Relaxed structures: Mn3Sn

In Mn3Sn, one Sn atom in 6 was replaced by As, Cd or Bi. All runs used one cell of 24 atoms, in which the atoms and the lattice relaxed.

As substituting for Sn in Mn3Sn (P63/mmc), 1 in 6, spin-polarized, relaxed in PBEsol:
{"group": "R32", "cell": {"a": 9.211, "c": 12.685}, "sites": [["As", "3a", 0, 0, 0], ["Mn", "9d", 0, 0.5179, 0], ["Mn", "9e", 0, 0.8124, 0.5], ["Mn", "18f", 0.0018, 0.8259, 0.8363], ["Mn", "18f", 0.0064, 0.5168, 0.6658], ["Sn", "6c", 0, 0, 0.3352], ["Sn", "9e", 0, 0.3317, 0.5]]}

As substituting for Sn in Mn3Sn (P63/mmc), 1 in 6, spin-polarized, relaxed in HSE06 (doubtful):
{"group": "R32", "cell": {"a": 10.339, "c": 14.131}, "sites": [["As", "3b", 0, 0, 0.5], ["Mn", "9d", 0, 0.8281, 0], ["Mn", "9e", 0, 0.5076, 0.5], ["Mn", "18f", 0.0004, 0.8305, 0.3345], ["Mn", "18f", 0.0027, 0.5042, 0.1666], ["Sn", "6c", 0, 0, 0.1665], ["Sn", "9d", 0, 0.3331, 0]]}

Cd substituting for Sn in Mn3Sn (P63/mmc), 1 in 6, spin-polarized, relaxed in PBEsol:
{"group": "R32", "cell": {"a": 9.296, "c": 12.708}, "sites": [["Cd", "3b", 0, 0, 0.5], ["Mn", "9d", 0, 0.8211, 0], ["Mn", "9e", 0, 0.5183, 0.5], ["Mn", "18f", 0.0002, 0.5171, 0.167], ["Mn", "18f", 0.0006, 0.8144, 0.6651], ["Sn", "6c", 0, 0, 0.1697], ["Sn", "9d", 0, 0.3341, 0]]}

Bi substituting for Sn in Mn3Sn (P63/mmc), 1 in 6, spin-polarized, relaxed in PBEsol:
{"group": "R32", "cell": {"a": 9.335, "c": 12.763}, "sites": [["Bi", "3b", 0, 0, 0.5], ["Mn", "9d", 0, 0.8185, 0], ["Mn", "9e", 0, 0.5142, 0.5], ["Mn", "18f", 0.0005, 0.8148, 0.6682], ["Mn", "18f", 0.003, 0.5181, 0.833], ["Sn", "6c", 0, 0, 0.1668], ["Sn", "9d", 0, 0.3335, 0]]}
